Crystal record: Ge7SnS4Se4 (Cmmm)

Ge7SnS4Se4 was built from Pb7SnS4Se4 (Cmmm; itself made from Pb2SSe by substitution) by replacing Pb by Ge.

PBEsol: plane-wave DFT (GPAW), gave the structure
MACE-MPA-0: machine-learned potential, relaxed for itself

Computing times, on virtual CPUs of a shared server
Method | k-points | Work | Runs | Total CPU time
PBEsol (GPAW) | 4×4×5 or 5×5×6 | 4 cells of 16 atoms, relaxed | 39 | 8.6 h
MACE-MPA-0 | n/a | 4 cells of 16 atoms, relaxed, some with phonons and elastic constants | 120 | 1.2 min
This crystal was computed as one of a series. A total includes any relaxation, mostly from another method's geometry, and further runs for band edges, spin states, other properties or references, whose cells and meshes can differ.

A machine-learned potential finds that this structure, once disturbed, distorts and gains at least 31 meV per atom. The formation energy's elemental references include the S8 molecule.

The crystal is orthorhombic (Cmmm). Its primitive cell in extended XYZ format, in Å:
16
Lattice="-7.7871 0 3.9039 7.7871 0 3.9039 0 5.4993 0" pbc="T T T"
S 0 2.75 0
S 0 2.75 3.904
S 3.898 2.75 3.904
S -3.898 2.75 3.904
Se 1.998 0 1.874
Se 1.998 0 5.934
Se -1.998 0 1.874
Se -1.998 0 5.934
Sn 0 0 3.904
Ge 0 0 0
Ge 1.965 2.75 1.913
Ge 1.965 2.75 5.895
Ge 3.879 0 3.904
Ge -1.965 2.75 1.913
Ge -3.879 0 3.904
Ge -1.965 2.75 5.895

Sn has 2 S at 2.75 and 4 Se at 2.85 Å.

Property | PBEsol | MACE-MPA-0
Formation energy (eV/atom) | −0.266 | −0.221
Volume per atom (Å³) | 20.90 | 22.16

It has no band gap in PBEsol.

At 0 K, MACE-MPA-0 finds it unstable, with imaginary vibration at the zone centre (down to 121i cm⁻¹).